La2Pd4Sb2AsP (P21/m)

This crystal was modelled from LaPd2SbP (P4/nmm) by making a 2 + 2 superlattice of P and As (100) planes (on the ordered crystal's own axes).

The geometry is from r2SCAN (our DFT code, 500 eV cutoff) under symmetry constraints. Values from the hybrid HSE06 (our DFT code) and PBEsol (our DFT code) follow a separate relaxation.

Computing times, on virtual CPUs of a shared AMD EPYC server
Method | k-points | One run
r2SCAN (our DFT code) | 7×4×3 | 3.2 min on 2 CPUs
PBEsol (our DFT code) | 7×4×3 | 60 s on 2 CPUs
OFR2 (VASP) | 7×4×3 | not given
r2SCAN+SOC (our DFT code) | 7×4×3 | 4.5 min on 8 CPUs
HISS+SOC (our DFT code) | 7×4×3 | 34 min on 16 CPUs
HSE06 (our DFT code) | 7×4×3 | 4.1 min on 16 CPUs
One run is the wall time to compute the 20-atom cell from scratch, at fixed geometry with those k-points, plus any analysis of its bands, orbitals and charges, which differs between methods.

The formation energy's elemental references include orthorhombic P. HSE06 tends to make a metal's bands too wide and its moments too large, so a GGA is often nearer to measurement. The density of states is a broadened average over interpolated bands, and can be 20% or more from the value at the Fermi level itself. The k-mesh alone can make changes of about 3% in the density of states, so its trend here is hardly resolved.

data_La2Pd4Sb2AsP
_symmetry_space_group_name_H-M 'P21/m'
_symmetry_Int_Tables_number 11
_cell_length_a 9.129
_cell_length_b 4.563
_cell_length_c 10.052
_cell_angle_alpha 90
_cell_angle_beta 90.19
_cell_angle_gamma 90
loop_
_atom_site_label
_atom_site_fract_x
_atom_site_fract_y
_atom_site_fract_z
As1 0.3762 0.25 0.4966
P1 0.1246 0.75 0.4972
Pd1 0.3722 0.25 0.0012
Pd2 0.1271 0.75 0.0013
Pd3 0.6351 0.25 0.3992
Pd4 0.1169 0.25 0.4039
Sb1 0.6245 0.25 0.1369
Sb2 0.1224 0.25 0.1389
La1 0.3725 0.75 0.2663
La2 0.1232 0.25 0.732

At 0 K, the machine-learned potential PET-OMat-S finds no imaginary vibration in a supercell of 40 atoms.

Property | r2SCAN | HSE06 | PBEsol
Formation energy (eV/atom) | −1.030 | −1.141 | −0.988
Volume per atom (Å³) | 20.94 | 20.68 | 20.28
Density of states within 0.4 eV of E_F (states/eV per atom) | 0.37 | 0.28 | 0.38

It has no band gap in r2SCAN, and the states at the Fermi level are mainly Pd d, Sb p and La d. It has none in HISS+SOC or HSE06 either.